Relaxed structures: PbSc2TiO6

Hydrostatic pressure was applied to PbSc2TiO6. The atoms and the lattice relaxed at each pressure.

PbSc2TiO6 (R32), unstable to distortion according to a learned potential, relaxed in rVV10 (Quantum ESPRESSO):
{"group": "R32", "cell": {"a": 5.624, "c": 14.31}, "sites": [["O", "9d", 0, 0.3289, 0], ["O", "9e", 0, 0.5734, 0.5], ["Pb", "3b", 0, 0, 0.5], ["Sc", "6c", 0, 0, 0.2457], ["Ti", "3a", 0, 0, 0]]}

PbSc2TiO6 (R32), unstable to distortion according to a learned potential, relaxed in LDA (CP2K):
{"group": "R32", "cell": {"a": 5.499, "c": 13.853}, "sites": [["O", "9d", 0, 0.3304, 0], ["O", "9e", 0, 0.5747, 0.5], ["Pb", "3b", 0, 0, 0.5], ["Sc", "6c", 0, 0, 0.2469], ["Ti", "3a", 0, 0, 0]]}

PbSc2TiO6 (R32), at 3 GPa, relaxed in r2SCAN (VASP):
{"group": "R32", "cell": {"a": 5.556, "c": 14.044}, "sites": [["O", "9d", 0, 0.3294, 0], ["O", "9e", 0, 0.5744, 0.5], ["Pb", "3b", 0, 0, 0.5], ["Sc", "6c", 0, 0, 0.2466], ["Ti", "3a", 0, 0, 0]]}

PbSc2TiO6 (R32), at 3 GPa, relaxed in PBE (VASP):
{"group": "R32", "cell": {"a": 5.587, "c": 14.203}, "sites": [["O", "9d", 0, 0.3286, 0], ["O", "9e", 0, 0.5737, 0.5], ["Pb", "3b", 0, 0, 0.5], ["Sc", "6c", 0, 0, 0.2458], ["Ti", "3a", 0, 0, 0]]}

PbSc2TiO6 (R32), at 3 GPa, relaxed in rVV10 (Quantum ESPRESSO):
{"group": "R32", "cell": {"a": 5.594, "c": 14.108}, "sites": [["O", "9d", 0, 0.3304, 0], ["O", "9e", 0, 0.5735, 0.5], ["Pb", "3b", 0, 0, 0.5], ["Sc", "6c", 0, 0, 0.2467], ["Ti", "3a", 0, 0, 0]]}

PbSc2TiO6 (R32), at 3 GPa, relaxed in LDA (CP2K):
{"group": "R32", "cell": {"a": 5.475, "c": 13.677}, "sites": [["O", "9d", 0, 0.3316, 0], ["O", "9e", 0, 0.575, 0.5], ["Pb", "3b", 0, 0, 0.5], ["Sc", "6c", 0, 0, 0.2478], ["Ti", "3a", 0, 0, 0]]}

PbSc2TiO6 (R32), at 6 GPa, relaxed in r2SCAN (VASP):
{"group": "R32", "cell": {"a": 5.532, "c": 13.87}, "sites": [["O", "9d", 0, 0.3305, 0], ["O", "9e", 0, 0.5746, 0.5], ["Pb", "3b", 0, 0, 0.5], ["Sc", "6c", 0, 0, 0.2475], ["Ti", "3a", 0, 0, 0]]}

PbSc2TiO6 (R32), at 6 GPa, relaxed in PBE (VASP):
{"group": "R32", "cell": {"a": 5.56, "c": 14.008}, "sites": [["O", "9d", 0, 0.33, 0], ["O", "9e", 0, 0.5738, 0.5], ["Pb", "3b", 0, 0, 0.5], ["Sc", "6c", 0, 0, 0.2468], ["Ti", "3a", 0, 0, 0]]}

PbSc2TiO6 (R32), at 6 GPa, relaxed in rVV10 (Quantum ESPRESSO):
{"group": "R32", "cell": {"a": 5.568, "c": 13.931}, "sites": [["O", "9d", 0, 0.3316, 0], ["O", "9e", 0, 0.5736, 0.5], ["Pb", "3b", 0, 0, 0.5], ["Sc", "6c", 0, 0, 0.2476], ["Ti", "3a", 0, 0, 0]]}

PbSc2TiO6 (R32), at 6 GPa, relaxed in LDA (CP2K):
{"group": "R32", "cell": {"a": 5.454, "c": 13.515}, "sites": [["O", "9d", 0, 0.3325, 0], ["O", "9e", 0, 0.5754, 0.5], ["Pb", "3b", 0, 0, 0.5], ["Sc", "6c", 0, 0, 0.2486], ["Ti", "3a", 0, 0, 0]]}

PbSc2TiO6 (R32), at 9 GPa, relaxed in r2SCAN (VASP):
{"group": "R32", "cell": {"a": 5.51, "c": 13.712}, "sites": [["O", "9d", 0, 0.3315, 0], ["O", "9e", 0, 0.5747, 0.5], ["Pb", "3b", 0, 0, 0.5], ["Sc", "6c", 0, 0, 0.2482], ["Ti", "3a", 0, 0, 0]]}

PbSc2TiO6 (R32), at 9 GPa, relaxed in PBE (VASP):
{"group": "R32", "cell": {"a": 5.535, "c": 13.834}, "sites": [["O", "9d", 0, 0.3311, 0], ["O", "9e", 0, 0.5739, 0.5], ["Pb", "3b", 0, 0, 0.5], ["Sc", "6c", 0, 0, 0.2477], ["Ti", "3a", 0, 0, 0]]}

PbSc2TiO6 (R32), at 9 GPa, relaxed in rVV10 (Quantum ESPRESSO):
{"group": "R32", "cell": {"a": 5.545, "c": 13.77}, "sites": [["O", "9d", 0, 0.3326, 0], ["O", "9e", 0, 0.5738, 0.5], ["Pb", "3b", 0, 0, 0.5], ["Sc", "6c", 0, 0, 0.2483], ["Ti", "3a", 0, 0, 0]]}

PbSc2TiO6 (R32), at 9 GPa, relaxed in LDA (CP2K):
{"group": "R32", "cell": {"a": 5.435, "c": 13.368}, "sites": [["O", "9d", 0, 0.3334, 0], ["O", "9e", 0, 0.5758, 0.5], ["Pb", "3b", 0, 0, 0.5], ["Sc", "6c", 0, 0, 0.2493], ["Ti", "3a", 0, 0, 0]]}
